Relaxed structures: GeSi2N4

Films of GeSi2N4 with (010) faces were cut to different thicknesses. Each has the bulk's composition, and bare surfaces. Indices refer to the conventional cell of the ordered crystal (P21/m). On the hexagonal axes of the simpler crystal in which Si and Ge aren't told apart, (010) is of the type {0001}. The in-plane lattice was held at the bulk's, and all atoms relaxed.

The (010) surface of GeSi2N4 (P21/m), 4.5 Å film, relaxed in PBE (Quantum ESPRESSO):
21
Lattice="7.8237 -0.0001 0 -3.8558 6.772 0 0 0 15.9831" pbc="T T F"
N 0.107 4.464 6.158
N 6.392 1.927 6.397
N 2.455 0.463 6.453
N 3.071 4.533 6.497
Ge -1.457 5.509 6.575
Si -0.07 2.779 6.655
Si 1.615 5.216 6.687
Si 2.421 1.311 7.992
Ge 5.554 1.461 7.992
N 3.874 2.285 7.992
N 1.014 2.458 7.992
Si 3.821 4.047 7.992
N -2.287 4.601 7.992
N 1.279 6.323 7.992
Si -0.07 2.779 9.328
Si 1.615 5.216 9.296
Ge -1.457 5.509 9.408
N 2.455 0.463 9.53
N 3.071 4.533 9.486
N 6.392 1.927 9.586
N 0.107 4.464 9.825

The (010) surface of GeSi2N4 (P21/m), 6.0 Å film, relaxed in PBE (Quantum ESPRESSO):
28
Lattice="7.8237 -0.0001 0 -3.8558 6.772 0 0 0 17.4747" pbc="T T F"
N 6.414 2.067 6.347
N 0.107 4.478 6.252
N 2.567 0.38 6.432
N 2.955 4.494 6.471
Ge -1.457 5.449 6.671
Si -0.019 2.812 6.759
Si 1.567 5.257 6.796
Ge 5.55 1.496 7.821
Si 2.45 1.276 7.877
Si 3.775 4.039 7.873
N 1.009 2.294 8.024
N 3.871 2.295 7.978
N -2.441 4.72 8.018
N 1.446 6.415 8.04
N 2.522 0.357 9.434
N 6.409 2.052 9.456
N 0.097 4.477 9.497
N 2.959 4.478 9.451
Si 0.193 2.733 9.602
Si 1.518 5.496 9.597
Ge -1.582 5.276 9.654
Si 2.401 1.515 10.679
Si 3.987 3.96 10.715
Ge 5.425 1.323 10.803
N 1.013 2.277 11.003
N 1.401 6.392 11.043
N -2.446 4.705 11.127
N 3.861 2.294 11.222

The (010) surface of GeSi2N4 (P21/m), 7.5 Å film, relaxed in PBE (Quantum ESPRESSO):
35
Lattice="7.8237 -0.0001 0 -3.8558 6.772 0 0 0 18.9662" pbc="T T F"
N 0.107 4.476 6.209
N 6.429 2.045 6.363
N 2.57 0.366 6.47
N 2.948 4.505 6.507
Ge -1.483 5.429 6.595
Si -0.001 2.803 6.714
Si 1.556 5.28 6.758
Si 2.469 1.258 7.939
Ge 5.563 1.533 7.876
Si 3.743 4.023 7.93
N 1.05 2.324 7.99
N 3.87 2.285 7.957
N -2.431 4.645 7.959
N 1.393 6.44 8.005
N 2.384 0.366 9.483
N 6.478 1.938 9.483
Si 0.2 2.717 9.483
N 0.104 4.474 9.483
N 3.009 4.56 9.483
Ge -1.595 5.287 9.483
Si 1.538 5.508 9.483
Si 2.469 1.258 11.027
N 1.05 2.324 10.976
N 3.87 2.285 11.009
Si 3.743 4.023 11.036
N -2.431 4.645 11.007
N 1.393 6.44 10.962
Ge 5.563 1.533 11.09
Si 1.556 5.28 12.208
Si -0.001 2.803 12.252
Ge -1.483 5.429 12.371
N 2.57 0.366 12.497
N 2.948 4.505 12.459
N 6.429 2.045 12.603
N 0.107 4.476 12.757
